Relaxed structures: Rh6B2Sn5

A uniaxial stress strained Rh6B2Sn5 along [11-20]. Positive strain is tensile. The atoms and the rest of the lattice relaxed, so that the only stress is the imposed one.

Rh6B2Sn5 (P-62m), relaxed in PBEsol (VASP):
{"group": "P-62m", "cell": {"a": 6.58, "c": 5.548}, "sites": [["B", "1a", 0, 0, 0], ["B", "1b", 0, 0, 0.5], ["Rh", "6i", 0, 0.2519, 0.2532], ["Sn", "2d", "1/3", "2/3", 0.5], ["Sn", "3f", 0, 0.596, 0]]}

Rh6B2Sn5 (P-62m), -0.8% uniaxial strain along [11-20], relaxed in PBEsol (VASP):
{"group": "Amm2", "cell": {"a": 5.555, "b": 11.434, "c": 6.527}, "sites": [["B", "2a", 0, 0, 0.9997], ["B", "2b", 0.5, 0, 0.9989], ["Rh", "4c", 0.2532, 0, 0.2524], ["Rh", "8f", 0.2534, 0.126, 0.8739], ["Sn", "2a", 0, 0, 0.5965], ["Sn", "4d", 0, 0.2018, 0.2031], ["Sn", "4e", 0.5, 0.1668, 0.4992]]}

Rh6B2Sn5 (P-62m), +0.8% uniaxial strain along [11-20], relaxed in PBEsol (VASP):
{"group": "Amm2", "cell": {"a": 5.541, "b": 11.362, "c": 6.633}, "sites": [["B", "2a", 0, 0, 0.9996], ["B", "2b", 0.5, 0, 0.999], ["Rh", "4c", 0.2533, 0, 0.7486], ["Rh", "8f", 0.2531, 0.126, 0.1258], ["Sn", "2a", 0, 0, 0.4044], ["Sn", "4d", 0, 0.2022, 0.7991], ["Sn", "4e", 0.5, 0.1666, 0.4993]]}

Rh6B2Sn5 (P-62m), +1.6% uniaxial strain along [11-20], relaxed in PBEsol (VASP):
{"group": "Amm2", "cell": {"a": 5.534, "b": 11.327, "c": 6.685}, "sites": [["B", "2a", 0, 0, 0.9992], ["B", "2b", 0.5, 0, 0.998], ["Rh", "4c", 0.2533, 0, 0.749], ["Rh", "8f", 0.2529, 0.126, 0.1255], ["Sn", "2a", 0, 0, 0.4048], ["Sn", "4d", 0, 0.2024, 0.8001], ["Sn", "4e", 0.5, 0.1665, 0.4988]]}

Rh6B2Sn5 (P-62m), +1.6% uniaxial strain along [11-20], other dimensions held, relaxed in PBEsol (VASP):
{"group": "Amm2", "cell": {"a": 5.548, "b": 11.397, "c": 6.685}, "sites": [["B", "2a", 0, 0, 0.9995], ["B", "2b", 0.5, 0, 0.9985], ["Rh", "4c", 0.253, 0, 0.7494], ["Rh", "8f", 0.2527, 0.1257, 0.1253], ["Sn", "2a", 0, 0, 0.4045], ["Sn", "4d", 0, 0.2023, 0.7995], ["Sn", "4e", 0.5, 0.1666, 0.4992]]}
